Relaxed structures: NaNbO3

The outermost plane of O on both faces of a (10-11) film of NaNbO3 was replaced by S or Se. The film has 20 atoms in its cell. They relaxed, at the in-plane lattice that an earlier step gave it.

A (10-11) film of NaNbO3, about 9 Å thick, relaxed in PBE:
20
Lattice="6.1385 0 0 -2.361 4.8385 0 0 0 21.395" pbc="T T F"
O 2.712 0.884 6.468
Na 2.339 4.469 6.885
O -1.388 3.833 7.765
Nb 1.709 0.918 7.932
O 1.559 2.81 8.316
O -0.373 1.173 8.365
Nb -0.388 2.935 9.101
O 2.657 0.147 9.365
Na 2.547 4.236 9.969
O 4.434 2.843 10.471
O 0.76 2.687 10.924
Na 2.647 1.294 11.426
O 4.898 0.545 12.03
Nb -0.556 2.595 12.294
O -0.571 4.357 13.03
O 3.635 2.719 13.079
Nb 3.485 4.612 13.463
O 0.444 1.696 13.63
Na 2.855 1.06 14.51
O 2.482 4.646 14.927

A (10-11) film of NaNbO3, about 9 Å thick, with S for the outermost O, relaxed in PBE:
20
Lattice="6.1385 0 0 -2.361 4.8385 0 0 0 21.4583" pbc="T T F"
S 2.773 0.988 5.976
Na 2.631 3.929 6.638
O -1.36 3.787 7.799
Nb 1.685 0.883 7.959
O -0.321 1.125 8.427
O 1.6 2.747 8.417
Nb -0.355 2.901 9.138
O 2.68 0.13 9.351
Na 2.559 4.249 9.975
O 4.441 2.806 10.481
O 0.753 2.724 10.978
Na 2.635 1.28 11.484
O 4.875 0.561 12.107
Nb -0.589 2.629 12.32
O 3.594 2.783 13.041
O -0.623 4.405 13.031
Nb 3.509 4.646 13.499
O 0.416 1.743 13.659
Na 2.563 1.601 14.821
S 2.421 4.542 15.482

A (10-11) film of NaNbO3, about 9 Å thick, with Se for the outermost O, relaxed in PBE:
20
Lattice="6.1385 0 0 -2.361 4.8385 0 0 0 21.4583" pbc="T T F"
Se 2.716 0.955 5.798
Na 2.646 3.914 6.597
O -1.391 3.777 7.817
Nb 1.652 0.88 7.953
O -0.333 1.123 8.432
O 1.592 2.74 8.405
Nb -0.362 2.905 9.14
O 2.673 0.129 9.33
Na 2.555 4.244 9.968
O 4.439 2.795 10.487
O 0.755 2.735 10.971
Na 2.64 1.285 11.491
O 4.882 0.562 12.129
Nb -0.582 2.625 12.318
O -0.611 4.407 13.026
O 3.602 2.79 13.053
Nb 3.542 4.65 13.506
O 0.446 1.753 13.641
Na 2.548 1.616 14.861
Se 2.478 4.574 15.66
